Relaxed structures: Eu3Cu2Zn2P4

In Eu3Cu2Zn2P4, one P atom in 12 (4-fold site) was replaced by As or Sb. All runs used one cell of 33 atoms, in which the atoms and the lattice relaxed.

Eu3Cu2Zn2P4 (P-3m1), spin-polarized, relaxed in r2SCAN:
{"group": "P-3m1", "cell": {"a": 4.046, "c": 15.137}, "sites": [["Cu", "2d", "1/3", "2/3", 0.1361], ["Eu", "1a", 0, 0, 0], ["Eu", "2c", 0, 0, 0.2715], ["P", "2d", "1/3", "2/3", 0.3947], ["P", "2d", "1/3", "2/3", 0.8636], ["Zn", "2d", "1/3", "2/3", 0.5608]]}

Eu3Cu2Zn2P4 (P-3m1), spin-polarized, relaxed in HSE06:
{"group": "P-3m1", "cell": {"a": 4.107, "c": 15.267}, "sites": [["Cu", "2d", "1/3", "2/3", 0.8635], ["Eu", "1a", 0, 0, 0], ["Eu", "2c", 0, 0, 0.2714], ["P", "2d", "1/3", "2/3", 0.1356], ["P", "2d", "1/3", "2/3", 0.6052], ["Zn", "2d", "1/3", "2/3", 0.4399]]}

As substituting for P (4-fold site) in Eu3Cu2Zn2P4 (P-3m1), 1 in 12, spin-polarized, relaxed in PBEsol:
{"group": "P31m", "cell": {"a": 6.946, "c": 14.788}, "sites": [["As", "1a", 0, 0, 0.3918], ["Cu", "1a", 0, 0, 0.136], ["Cu", "2b", "1/3", "2/3", 0.1347], ["Cu", "3c", 0, 0.3334, 0.8637], ["Eu", "3c", 0, 0.6627, 0.2694], ["Eu", "3c", 0, 0.6667, 0.7295], ["Eu", "3c", 0, 0.6669, 0.9994], ["P", "1a", 0, 0, 0.8638], ["P", "2b", "1/3", "2/3", 0.392], ["P", "2b", "1/3", "2/3", 0.864], ["P", "3c", 0, 0.333, 0.1349], ["P", "3c", 0, 0.3341, 0.6086], ["Zn", "1a", 0, 0, 0.5658], ["Zn", "2b", "1/3", "2/3", 0.5627], ["Zn", "3c", 0, 0.3424, 0.4398]]}

As substituting for P (4-fold site) in Eu3Cu2Zn2P4 (P-3m1), 1 in 12, spin-polarized, relaxed in r2SCAN:
{"group": "P31m", "cell": {"a": 7.025, "c": 15.172}, "sites": [["As", "1a", 0, 0, 0.3936], ["Cu", "1a", 0, 0, 0.1358], ["Cu", "2b", "1/3", "2/3", 0.1348], ["Cu", "3c", 0, 0.3334, 0.8639], ["Eu", "3c", 0, 0.663, 0.2699], ["Eu", "3c", 0, 0.6667, 0.7292], ["Eu", "3c", 0, 0.6668, 0.9995], ["P", "1a", 0, 0, 0.8636], ["P", "2b", "1/3", "2/3", 0.3945], ["P", "2b", "1/3", "2/3", 0.8638], ["P", "3c", 0, 0.333, 0.1352], ["P", "3c", 0, 0.334, 0.6062], ["Zn", "1a", 0, 0, 0.564], ["Zn", "2b", "1/3", "2/3", 0.5616], ["Zn", "3c", 0, 0.342, 0.4407]]}

As substituting for P (4-fold site) in Eu3Cu2Zn2P4 (P-3m1), 1 in 12, spin-polarized, relaxed in HSE06:
{"group": "P31m", "cell": {"a": 7.133, "c": 15.303}, "sites": [["As", "1a", 0, 0, 0.3936], ["Cu", "1a", 0, 0, 0.1363], ["Cu", "2b", "1/3", "2/3", 0.135], ["Cu", "3c", 0, 0.3334, 0.8636], ["Eu", "3c", 0, 0.6631, 0.2699], ["Eu", "3c", 0, 0.6667, 0.7292], ["Eu", "3c", 0, 0.6671, 0.9995], ["P", "1a", 0, 0, 0.8642], ["P", "2b", "1/3", "2/3", 0.3948], ["P", "2b", "1/3", "2/3", 0.8644], ["P", "3c", 0, 0.3332, 0.1348], ["P", "3c", 0, 0.3339, 0.606], ["Zn", "1a", 0, 0, 0.563], ["Zn", "2b", "1/3", "2/3", 0.561], ["Zn", "3c", 0, 0.3414, 0.4411]]}

Sb substituting for P (4-fold site) in Eu3Cu2Zn2P4 (P-3m1), 1 in 12, spin-polarized, relaxed in PBEsol:
{"group": "P31m", "cell": {"a": 6.981, "c": 14.859}, "sites": [["Cu", "1a", 0, 0, 0.136], ["Cu", "2b", "1/3", "2/3", 0.1313], ["Cu", "3c", 0, 0.3335, 0.8636], ["Eu", "3c", 0, 0.6541, 0.2655], ["Eu", "3c", 0, 0.6668, 0.7308], ["Eu", "3c", 0, 0.6676, 0.9981], ["P", "1a", 0, 0, 0.8635], ["P", "2b", "1/3", "2/3", 0.3913], ["P", "2b", "1/3", "2/3", 0.8643], ["P", "3c", 0, 0.3322, 0.1322], ["P", "3c", 0, 0.3361, 0.6107], ["Sb", "1a", 0, 0, 0.3938], ["Zn", "1a", 0, 0, 0.5744], ["Zn", "2b", "1/3", "2/3", 0.5641], ["Zn", "3c", 0, 0.3601, 0.4425]]}

Sb substituting for P (4-fold site) in Eu3Cu2Zn2P4 (P-3m1), 1 in 12, spin-polarized, relaxed in r2SCAN:
{"group": "P31m", "cell": {"a": 7.061, "c": 15.25}, "sites": [["Cu", "1a", 0, 0, 0.1354], ["Cu", "2b", "1/3", "2/3", 0.1317], ["Cu", "3c", 0, 0.3335, 0.8638], ["Eu", "3c", 0, 0.654, 0.2661], ["Eu", "3c", 0, 0.6668, 0.7304], ["Eu", "3c", 0, 0.6672, 0.9982], ["P", "1a", 0, 0, 0.8635], ["P", "2b", "1/3", "2/3", 0.3946], ["P", "2b", "1/3", "2/3", 0.864], ["P", "3c", 0, 0.3322, 0.1327], ["P", "3c", 0, 0.3359, 0.6084], ["Sb", "1a", 0, 0, 0.3946], ["Zn", "1a", 0, 0, 0.5717], ["Zn", "2b", "1/3", "2/3", 0.5633], ["Zn", "3c", 0, 0.3589, 0.4431]]}

Sb substituting for P (4-fold site) in Eu3Cu2Zn2P4 (P-3m1), 1 in 12, spin-polarized, relaxed in HSE06:
{"group": "P31m", "cell": {"a": 7.167, "c": 15.38}, "sites": [["Cu", "1a", 0, 0, 0.1364], ["Cu", "2b", "1/3", "2/3", 0.1319], ["Cu", "3c", 0, 0.3337, 0.8636], ["Eu", "3c", 0, 0.654, 0.2663], ["Eu", "3c", 0, 0.6667, 0.7304], ["Eu", "3c", 0, 0.6681, 0.9984], ["P", "1a", 0, 0, 0.8639], ["P", "2b", "1/3", "2/3", 0.3954], ["P", "2b", "1/3", "2/3", 0.8649], ["P", "3c", 0, 0.3325, 0.1323], ["P", "3c", 0, 0.3355, 0.6083], ["Sb", "1a", 0, 0, 0.3938], ["Zn", "1a", 0, 0, 0.5697], ["Zn", "2b", "1/3", "2/3", 0.5626], ["Zn", "3c", 0, 0.3571, 0.4431]]}
